Relaxed structures: TiSe2

One point defect at a time was put into a sheet of TiSe2: Se vacancy; Ti vacancy; Se-on-Ti antisite. The perfect cell has 36 atoms. Its lattice was held, and the atoms relaxed.

A neutral Se vacancy in a sheet of TiSe2, 36-atom cell, relaxed in PBEsol (GPAW):
35
Lattice="0 11.9929 0 -10.3861 -5.9964 0 0 0 16.1101" pbc="T T F"
Se -6.768 -1.909 6.41
Se -3.618 4.088 6.41
Se 0 9.814 6.41
Se -8.708 -4.967 6.536
Se -8.643 0.978 6.531
Se -5.181 1.021 6.531
Se -1.678 1.03 6.536
Se 0 3.937 6.536
Se -6.948 3.997 6.531
Se -5.205 7.017 6.531
Se -1.743 6.975 6.531
Se -3.438 9.994 6.531
Ti -8.384 -2.842 7.848
Ti -2.002 3.155 7.848
Ti 0 11.68 7.848
Ti -3.39 0.042 8.081
Ti -6.824 0.064 8.108
Ti -8.65 2.88 8.108
Ti -5.298 3.053 8.108
Ti 0 5.913 8.081
Ti -6.996 6.038 8.081
Ti -3.562 6.06 8.108
Ti -1.736 8.876 8.108
Ti -5.088 9.049 8.108
Se -6.986 -3.927 9.583
Se -8.625 -1.088 9.583
Se -3.4 2.07 9.583
Se -1.761 4.908 9.583
Se -8.747 5.015 9.583
Se -1.639 11.012 9.583
Se -5.123 -0.959 9.661
Se -6.924 1.999 9.708
Se -5.263 5.037 9.661
Se 0 7.914 9.661
Se -3.462 7.995 9.708

A neutral Ti vacancy in a sheet of TiSe2, 36-atom cell, relaxed in PBEsol (GPAW):
35
Lattice="0 11.9929 0 -10.3861 -5.9964 0 0 0 16.1101" pbc="T T F"
Se -8.624 -4.979 6.522
Se -6.916 -2.004 6.496
Se -3.47 -2.003 6.491
Se -8.664 0.995 6.496
Se -5.193 1.009 6.496
Se -1.762 1.017 6.522
Se -6.916 3.993 6.491
Se -3.47 3.992 6.496
Se 0 4.007 6.491
Se -5.194 7.006 6.496
Se -1.722 6.991 6.496
Se 0 9.958 6.522
Ti -8.693 -3.063 8.055
Ti -5.193 -2.998 8.055
Ti -6.924 0 8.055
Ti -3.387 0 8.055
Ti -1.694 2.933 8.055
Ti -5.193 2.998 8.055
Ti -8.693 3.063 8.055
Ti -6.999 5.996 8.055
Ti -3.462 5.996 8.055
Ti 0 5.996 8.055
Ti -1.694 9.059 8.055
Se -6.916 -3.993 9.619
Se -8.664 -0.995 9.614
Se -5.193 -1.009 9.614
Se -1.762 -1.017 9.589
Se -6.916 2.004 9.614
Se -3.47 2.003 9.619
Se 0 2.034 9.589
Se -8.624 4.979 9.589
Se -5.194 4.987 9.614
Se -1.722 5.002 9.614
Se -3.47 8.001 9.614
Se 0 7.986 9.619

A neutral Se-on-Ti antisite in a sheet of TiSe2, 36-atom cell, relaxed in PBEsol (GPAW):
36
Lattice="0 11.9929 0 -10.3861 -5.9964 0 0 0 16.1101" pbc="T T F"
Se -8.599 -4.965 6.52
Se -6.906 -1.987 6.485
Se -3.47 -2.004 6.502
Se -8.653 0.978 6.485
Se -5.213 1.009 6.485
Se -1.787 1.032 6.52
Se -6.916 3.993 6.502
Se -3.48 4.01 6.485
Se 0 4.007 6.502
Se -5.173 7.005 6.485
Se -1.733 6.974 6.485
Se 0 9.93 6.52
Ti -5.193 -2.998 8.055
Ti -8.625 -2.945 8.055
Ti -6.924 0 8.055
Ti -3.523 0 8.055
Se 0 0 8.055
Ti -8.625 2.945 8.055
Ti -5.193 2.998 8.055
Ti -1.762 3.051 8.055
Ti -6.863 5.996 8.055
Ti -3.462 5.996 8.055
Ti 0 5.996 8.055
Ti -1.762 8.942 8.055
Se -6.916 -3.993 9.608
Se -8.653 -0.978 9.625
Se -5.213 -1.009 9.625
Se -1.787 -1.032 9.59
Se -6.906 1.987 9.625
Se -3.47 2.004 9.608
Se 0 2.063 9.59
Se -8.599 4.965 9.59
Se -5.173 4.988 9.625
Se -1.733 5.019 9.625
Se -3.48 7.983 9.625
Se 0 7.985 9.608
